Relaxed structures: SiGe

Biaxial strain was applied to SiGe in the (0001) plane. Positive strain is tensile. The atoms and the rest of the lattice relaxed, so that the only stress is the imposed one.

SiGe (P3m1), -0.8% biaxial strain in the (0001) plane, relaxed in PBE (GPAW):
{"group": "P3m1", "cell": {"a": 3.93, "c": 13.023}, "sites": [["Ge", "1a", 0, 0, 0.5885], ["Ge", "1b", "1/3", "2/3", 0.6567], ["Ge", "1b", "1/3", "2/3", 0.8484], ["Ge", "1c", "2/3", "1/3", 0.156], ["Si", "1a", 0, 0, 0.0924], ["Si", "1a", 0, 0, 0.4024], ["Si", "1a", 0, 0, 0.9114], ["Si", "1c", "2/3", "1/3", 0.3441]]}

SiGe (P3m1), +0.8% biaxial strain in the (0001) plane, relaxed in PBE (GPAW):
{"group": "P3m1", "cell": {"a": 3.993, "c": 12.955}, "sites": [["Ge", "1a", 0, 0, 0.5893], ["Ge", "1b", "1/3", "2/3", 0.6559], ["Ge", "1b", "1/3", "2/3", 0.8492], ["Ge", "1c", "2/3", "1/3", 0.1552], ["Si", "1a", 0, 0, 0.0929], ["Si", "1a", 0, 0, 0.4018], ["Si", "1a", 0, 0, 0.9109], ["Si", "1c", "2/3", "1/3", 0.3448]]}

SiGe (P3m1), +1.6% biaxial strain in the (0001) plane, relaxed in PBE (GPAW):
{"group": "P3m1", "cell": {"a": 4.025, "c": 12.924}, "sites": [["Ge", "1a", 0, 0, 0.5896], ["Ge", "1b", "1/3", "2/3", 0.6555], ["Ge", "1b", "1/3", "2/3", 0.8496], ["Ge", "1c", "2/3", "1/3", 0.1548], ["Si", "1a", 0, 0, 0.0932], ["Si", "1a", 0, 0, 0.4016], ["Si", "1a", 0, 0, 0.9106], ["Si", "1c", "2/3", "1/3", 0.3451]]}

SiGe (P3m1), +1.6% biaxial strain in the (0001) plane, other dimensions held, relaxed in PBE (GPAW):
{"group": "P3m1", "cell": {"a": 4.025, "c": 12.988}, "sites": [["Ge", "1a", 0, 0, 0.5895], ["Ge", "1b", "1/3", "2/3", 0.6557], ["Ge", "1b", "1/3", "2/3", 0.8495], ["Ge", "1c", "2/3", "1/3", 0.1549], ["Si", "1a", 0, 0, 0.093], ["Si", "1a", 0, 0, 0.4018], ["Si", "1a", 0, 0, 0.9108], ["Si", "1c", "2/3", "1/3", 0.3449]]}
